Relaxed structures: ScPtGaAl

The outermost plane of Sc on both faces of a (110) film of ScPtGaAl was replaced by Ti, Zr or Lu. The film has 24 atoms in its cell. They relaxed, at the in-plane lattice that an earlier step gave it.

A (110) film of ScPtGaAl, about 12 Å thick (on the ordered crystal's own axes), relaxed in PBEsol:
24
Lattice="5.2815 0 0 0 6.6311 0 0 0 23.899" pbc="T T F"
Sc 4.416 0.039 6.78
Pt 3.333 3.313 7.208
Ga 1.83 1.309 7.312
Al 1.936 5.358 7.56
Al 4.963 2.05 8.641
Ga 4.933 4.709 8.629
Pt 3.421 0.092 9.26
Sc 2.371 3.203 9.66
Sc 0.927 0.008 10.352
Pt 5.107 3.318 10.802
Al 3.693 5.338 11.389
Ga 3.591 1.37 11.505
Ga 1.345 4.686 12.394
Al 1.243 2.023 12.51
Pt 5.11 0.002 13.097
Sc 4.009 3.324 13.547
Sc 2.565 6.518 14.239
Pt 1.515 3.408 14.639
Ga 0.003 1.394 15.27
Al 5.255 5.366 15.258
Al 3 2.043 16.339
Ga 3.106 4.624 16.587
Pt 1.603 6.628 16.691
Sc 0.52 3.354 17.119

A (110) film of ScPtGaAl, about 12 Å thick (on the ordered crystal's own axes), relaxed in r2SCAN:
24
Lattice="5.2815 0 0 0 6.6311 0 0 0 23.899" pbc="T T F"
Sc 4.42 0.045 6.733
Pt 3.341 3.311 7.165
Ga 1.831 1.307 7.279
Al 1.95 5.361 7.521
Al 4.957 2.05 8.618
Ga 4.949 4.705 8.591
Pt 3.435 0.081 9.244
Sc 2.372 3.212 9.637
Sc 0.936 0.008 10.342
Pt 5.108 3.317 10.784
Al 3.706 5.343 11.385
Ga 3.589 1.366 11.5
Ga 1.347 4.681 12.399
Al 1.23 2.027 12.514
Pt 5.11 0.001 13.115
Sc 4 3.324 13.557
Sc 2.564 6.528 14.262
Pt 1.501 3.397 14.655
Ga 5.269 1.389 15.308
Al 5.261 5.366 15.281
Al 2.986 2.045 16.378
Ga 3.105 4.623 16.62
Pt 1.595 6.626 16.734
Sc 0.516 3.361 17.166

A (110) film of ScPtGaAl, about 12 Å thick (on the ordered crystal's own axes), with Ti for the outermost Sc, relaxed in PBEsol:
24
Lattice="5.2815 0 0 0 6.6311 0 0 0 23.3388" pbc="T T F"
Ti 4.371 0.058 6.712
Pt 3.319 3.299 6.927
Ga 1.826 1.279 6.992
Al 1.934 5.367 7.202
Al 4.977 2.053 8.334
Ga 4.947 4.705 8.31
Pt 3.41 0.08 9.005
Sc 2.386 3.212 9.361
Sc 0.93 0.007 10.064
Pt 5.116 3.329 10.498
Al 3.699 5.338 11.128
Ga 3.602 1.379 11.223
Ga 1.334 4.695 12.116
Al 1.237 2.023 12.211
Pt 5.102 0.013 12.841
Sc 4.006 3.323 13.275
Sc 2.55 6.527 13.978
Pt 1.526 3.395 14.334
Ga 5.27 1.389 15.028
Al 5.241 5.369 15.005
Al 3.002 2.052 16.136
Ga 3.11 4.595 16.347
Pt 1.617 6.614 16.412
Ti 0.565 3.374 16.626

A (110) film of ScPtGaAl, about 12 Å thick (on the ordered crystal's own axes), with Ti for the outermost Sc, relaxed in r2SCAN:
24
Lattice="5.2815 0 0 0 6.6311 0 0 0 23.3388" pbc="T T F"
Ti 4.375 0.066 6.659
Pt 3.335 3.294 6.88
Ga 1.83 1.276 6.972
Al 1.951 5.369 7.152
Al 4.97 2.05 8.317
Ga 4.971 4.7 8.265
Pt 3.434 0.06 8.982
Sc 2.387 3.236 9.333
Sc 0.949 0.002 10.061
Pt 5.12 3.332 10.483
Al 3.713 5.346 11.124
Ga 3.599 1.375 11.206
Ga 1.337 4.69 12.133
Al 1.223 2.031 12.214
Pt 5.098 0.017 12.856
Sc 3.987 3.318 13.278
Sc 2.549 6.552 14.006
Pt 1.502 3.375 14.357
Al 5.247 5.365 15.022
Ga 5.246 1.385 15.074
Al 2.985 2.054 16.187
Ga 3.106 4.592 16.367
Pt 1.601 6.61 16.459
Ti 0.561 3.382 16.68

A (110) film of ScPtGaAl, about 12 Å thick (on the ordered crystal's own axes), with Zr for the outermost Sc, relaxed in PBEsol:
24
Lattice="5.2815 0 0 0 6.6311 0 0 0 23.3388" pbc="T T F"
Zr 4.376 0.019 6.542
Pt 3.368 3.338 6.898
Ga 1.832 1.321 6.981
Al 1.902 5.361 7.206
Al 4.976 2.049 8.337
Ga 4.959 4.697 8.355
Pt 3.412 0.079 8.984
Sc 2.388 3.209 9.353
Sc 0.937 0.013 10.068
Pt 5.115 3.314 10.509
Al 3.699 5.336 11.115
Ga 3.597 1.369 11.219
Ga 1.339 4.684 12.12
Al 1.237 2.02 12.223
Pt 5.102 6.63 12.83
Sc 3.999 3.329 13.271
Sc 2.548 6.525 13.985
Pt 1.524 3.394 14.355
Ga 5.259 1.382 14.984
Al 5.241 5.365 15.002
Al 3.034 2.045 16.133
Pt 1.568 0.023 16.441
Ga 3.104 4.636 16.357
Zr 0.56 3.335 16.797

A (110) film of ScPtGaAl, about 12 Å thick (on the ordered crystal's own axes), with Zr for the outermost Sc, relaxed in r2SCAN:
24
Lattice="5.2815 0 0 0 6.6311 0 0 0 23.3388" pbc="T T F"
Zr 4.38 0.028 6.485
Pt 3.38 3.334 6.852
Ga 1.835 1.317 6.964
Al 1.917 5.362 7.161
Al 4.969 2.046 8.319
Ga 4.981 4.692 8.31
Pt 3.433 0.06 8.961
Sc 2.388 3.233 9.33
Sc 0.952 0.009 10.064
Pt 5.117 3.318 10.492
Al 3.711 5.344 11.112
Ga 3.596 1.364 11.203
Ga 1.34 4.679 12.136
Al 1.225 2.028 12.226
Pt 5.101 0.003 12.846
Sc 3.984 3.325 13.275
Sc 2.548 6.548 14.008
Pt 1.503 3.375 14.378
Ga 5.236 1.377 15.029
Al 5.249 5.362 15.02
Al 3.019 2.046 16.178
Ga 3.101 4.633 16.375
Pt 1.556 0.018 16.486
Zr 0.556 3.344 16.854

A (110) film of ScPtGaAl, about 12 Å thick (on the ordered crystal's own axes), with Lu for the outermost Sc, relaxed in PBEsol:
24
Lattice="5.2815 0 0 0 6.6311 0 0 0 23.3388" pbc="T T F"
Lu 4.435 0.023 6.379
Pt 3.37 3.327 6.905
Ga 1.834 1.343 7.016
Al 1.934 5.345 7.289
Al 4.963 2.05 8.37
Ga 4.942 4.705 8.373
Pt 3.426 0.093 8.968
Sc 2.37 3.201 9.379
Sc 0.935 0.012 10.078
Pt 5.107 3.308 10.534
Al 3.693 5.334 11.1
Ga 3.583 1.366 11.224
Ga 1.353 4.681 12.114
Al 1.243 2.019 12.239
Pt 5.111 6.624 12.805
Sc 4.001 3.327 13.261
Sc 2.566 6.517 13.96
Pt 1.51 3.408 14.371
Ga 5.275 1.389 14.965
Al 5.254 5.365 14.969
Al 3.002 2.029 16.05
Ga 3.102 4.659 16.323
Pt 1.566 0.012 16.434
Lu 0.501 3.339 16.96

A (110) film of ScPtGaAl, about 12 Å thick (on the ordered crystal's own axes), with Lu for the outermost Sc, relaxed in r2SCAN:
24
Lattice="5.2815 0 0 0 6.6311 0 0 0 23.3388" pbc="T T F"
Lu 4.436 0.034 6.337
Pt 3.376 3.323 6.861
Ga 1.833 1.34 6.987
Al 1.948 5.347 7.252
Al 4.955 2.051 8.347
Ga 4.954 4.7 8.333
Pt 3.436 0.082 8.954
Sc 2.37 3.21 9.359
Sc 0.941 0.01 10.066
Pt 5.105 3.309 10.516
Al 3.705 5.339 11.097
Ga 3.582 1.361 11.22
Ga 1.354 4.677 12.119
Al 1.231 2.024 12.242
Pt 5.112 6.624 12.823
Sc 3.995 3.326 13.273
Sc 2.566 6.525 13.98
Pt 1.5 3.398 14.385
Ga 5.263 1.385 15.005
Al 5.263 5.366 14.992
Al 2.988 2.031 16.087
Ga 3.103 4.656 16.352
Pt 1.56 0.007 16.477
Lu 0.5 3.349 17.002
